Relaxed structures: K2NiPbO4

In K2NiPbO4, the spins of the Ni atoms were started parallel, alternating in sign from one plane of Ni to the next, or absent. Indices refer to the conventional cell of the ordered crystal (P2/m). On the hexagonal axes of the simpler crystal in which Ni and Pb aren't told apart, (001) is of the type {0001} and (010) is of the type {11-20}. The atoms, the lattice and the sizes of the moments relaxed in each state.

K2NiPbO4 (P2/m), spins ferromagnetic, relaxed in r2SCAN:
{"group": "P2/m", "cell": {"a": 5.559, "b": 3.326, "c": 6.307, "beta": 106.77}, "sites": [["K", "1a", 0, 0, 0], ["K", "1e", 0.5, 0.5, 0], ["Ni", "1g", 0.5, 0, 0.5], ["O", "2m", 0.2421, 0, 0.6892], ["O", "2n", 0.2754, 0.5, 0.3216], ["Pb", "1f", 0, 0.5, 0.5]]}

K2NiPbO4 (P2/m), spins ferromagnetic, relaxed in PBEsol:
{"group": "P2/m", "cell": {"a": 5.566, "b": 3.324, "c": 6.24, "beta": 106.99}, "sites": [["K", "1a", 0, 0, 0], ["K", "1e", 0.5, 0.5, 0], ["Ni", "1g", 0.5, 0, 0.5], ["O", "2m", 0.2469, 0, 0.6898], ["O", "2n", 0.2805, 0.5, 0.322], ["Pb", "1f", 0, 0.5, 0.5]]}

K2NiPbO4 (P2/m), spins ferromagnetic, relaxed in r2SCAN+rVV10:
{"group": "P2/m", "cell": {"a": 5.536, "b": 3.31, "c": 6.277, "beta": 106.85}, "sites": [["K", "1a", 0, 0, 0], ["K", "1e", 0.5, 0.5, 0], ["Ni", "1g", 0.5, 0, 0.5], ["O", "2m", 0.2427, 0, 0.6902], ["O", "2n", 0.2758, 0.5, 0.3208], ["Pb", "1f", 0, 0.5, 0.5]]}

K2NiPbO4 (P2/m), spins alternating (001) planes, relaxed in r2SCAN:
{"group": "P2/m", "cell": {"a": 5.559, "b": 3.326, "c": 6.308, "beta": 106.78}, "sites": [["K", "1a", 0, 0, 0], ["K", "1e", 0.5, 0.5, 0], ["Ni", "1g", 0.5, 0, 0.5], ["O", "2m", 0.2421, 0, 0.6893], ["O", "2n", 0.2754, 0.5, 0.3216], ["Pb", "1f", 0, 0.5, 0.5]]}

K2NiPbO4 (P2/m), spins alternating (001) planes, relaxed in PBEsol:
{"group": "P2/m", "cell": {"a": 5.567, "b": 3.324, "c": 6.24, "beta": 106.99}, "sites": [["K", "1a", 0, 0, 0], ["K", "1e", 0.5, 0.5, 0], ["Ni", "1g", 0.5, 0, 0.5], ["O", "2m", 0.2469, 0, 0.6898], ["O", "2n", 0.2806, 0.5, 0.322], ["Pb", "1f", 0, 0.5, 0.5]]}

K2NiPbO4 (P2/m), spins alternating (010) planes, relaxed in r2SCAN:
{"group": "P2/m", "cell": {"a": 5.558, "b": 3.328, "c": 6.307, "beta": 106.81}, "sites": [["K", "1a", 0, 0, 0], ["K", "1e", 0.5, 0.5, 0], ["Ni", "1g", 0.5, 0, 0.5], ["O", "2m", 0.2421, 0, 0.6893], ["O", "2n", 0.2758, 0.5, 0.322], ["Pb", "1f", 0, 0.5, 0.5]]}

K2NiPbO4 (P2/m), spins alternating (010) planes, relaxed in PBEsol:
{"group": "P2/m", "cell": {"a": 5.564, "b": 3.33, "c": 6.238, "beta": 107.03}, "sites": [["K", "1a", 0, 0, 0], ["K", "1e", 0.5, 0.5, 0], ["Ni", "1g", 0.5, 0, 0.5], ["O", "2m", 0.2473, 0, 0.6896], ["O", "2n", 0.2817, 0.5, 0.3232], ["Pb", "1f", 0, 0.5, 0.5]]}

K2NiPbO4 (P2/m), spins alternating (100) planes, relaxed in r2SCAN:
{"group": "P2/m", "cell": {"a": 5.558, "b": 3.326, "c": 6.308, "beta": 106.78}, "sites": [["K", "1a", 0, 0, 0], ["K", "1e", 0.5, 0.5, 0], ["Ni", "1g", 0.5, 0, 0.5], ["O", "2m", 0.2422, 0, 0.6892], ["O", "2n", 0.2754, 0.5, 0.3216], ["Pb", "1f", 0, 0.5, 0.5]]}

K2NiPbO4 (P2/m), spins alternating (100) planes, relaxed in PBEsol:
{"group": "P2/m", "cell": {"a": 5.566, "b": 3.325, "c": 6.24, "beta": 106.98}, "sites": [["K", "1a", 0, 0, 0], ["K", "1e", 0.5, 0.5, 0], ["Ni", "1g", 0.5, 0, 0.5], ["O", "2m", 0.2475, 0, 0.6896], ["O", "2n", 0.2807, 0.5, 0.3221], ["Pb", "1f", 0, 0.5, 0.5]]}

K2NiPbO4 (P2/m), no spin, relaxed in r2SCAN:
{"group": "P2/m", "cell": {"a": 5.449, "b": 3.456, "c": 6.235, "beta": 106.31}, "sites": [["K", "1a", 0, 0, 0], ["K", "1e", 0.5, 0.5, 0], ["Ni", "1g", 0.5, 0, 0.5], ["O", "2m", 0.2614, 0, 0.6778], ["O", "2n", 0.2748, 0.5, 0.3168], ["Pb", "1f", 0, 0.5, 0.5]]}

K2NiPbO4 (P2/m), no spin, relaxed in PBEsol:
{"group": "P2/m", "cell": {"a": 5.507, "b": 3.414, "c": 6.192, "beta": 106.86}, "sites": [["K", "1a", 0, 0, 0], ["K", "1e", 0.5, 0.5, 0], ["Ni", "1g", 0.5, 0, 0.5], ["O", "2m", 0.2619, 0, 0.6809], ["O", "2n", 0.2866, 0.5, 0.3235], ["Pb", "1f", 0, 0.5, 0.5]]}

K2NiPbO4 (P2/m), no spin, relaxed in r2SCAN+rVV10:
{"group": "P2/m", "cell": {"a": 5.427, "b": 3.437, "c": 6.206, "beta": 106.46}, "sites": [["K", "1a", 0, 0, 0], ["K", "1e", 0.5, 0.5, 0], ["Ni", "1g", 0.5, 0, 0.5], ["O", "2m", 0.2615, 0, 0.6793], ["O", "2n", 0.2757, 0.5, 0.3168], ["Pb", "1f", 0, 0.5, 0.5]]}
